Relaxed structures: Ag3AsS4

In Ag3AsS4, every Ag atom was replaced by Na, K or Au. Each began in the structure of Ag3AsS4, and the atoms and the lattice relaxed within its symmetry.

Ag3AsS4 (I-42m), relaxed in PBEsol (Quantum ESPRESSO):
{"group": "I-42m", "cell": {"a": 5.631, "c": 11.063}, "sites": [["Ag", "2a", 0, 0, 0], ["Ag", "4d", 0, 0.5, 0.25], ["As", "2b", 0, 0, 0.5], ["S", "8i", 0.2281, 0.2281, 0.6171]]}

Na3AsS4 (I-42m), relaxed in PBEsol (Quantum ESPRESSO):
{"group": "I-42m", "cell": {"a": 6.26, "c": 10.966}, "sites": [["As", "2b", 0, 0, 0.5], ["Na", "2a", 0, 0, 0], ["Na", "4d", 0, 0.5, 0.25], ["S", "8i", 0.2033, 0.2033, 0.6126]]}

K3AsS4 (I-42m), unstable to distortion according to a learned potential, relaxed in PBEsol (Quantum ESPRESSO):
{"group": "I-42m", "cell": {"a": 6.815, "c": 11.967}, "sites": [["As", "2b", 0, 0, 0.5], ["K", "2a", 0, 0, 0], ["K", "4d", 0, 0.5, 0.25], ["S", "8i", 0.1868, 0.1868, 0.6031]]}

Au3AsS4 (I-42m), unstable to distortion according to a learned potential, relaxed in PBEsol (Quantum ESPRESSO):
{"group": "I-42m", "cell": {"a": 5.578, "c": 11.169}, "sites": [["As", "2b", 0, 0, 0.5], ["Au", "2a", 0, 0, 0], ["Au", "4d", 0, 0.5, 0.25], ["S", "8i", 0.2409, 0.2409, 0.6211]]}

Na3AsS4 (I-42m), held on the lattice of Ag3AsS4, relaxed in r2SCAN (VASP):
{"group": "I-42m", "cell": {"a": 5.72, "c": 11.092}, "sites": [["As", "2b", 0, 0, 0.5], ["Na", "2a", 0, 0, 0], ["Na", "4d", 0, 0.5, 0.25], ["S", "8i", 0.214, 0.214, 0.6121]]}

Na3AsS4 (I-42m), held on the lattice of Ag3AsS4, relaxed in PBEsol (Quantum ESPRESSO):
{"group": "I-42m", "cell": {"a": 5.631, "c": 11.063}, "sites": [["As", "2b", 0, 0, 0.5], ["Na", "2a", 0, 0, 0], ["Na", "4d", 0, 0.5, 0.25], ["S", "8i", 0.2172, 0.2172, 0.6131]]}
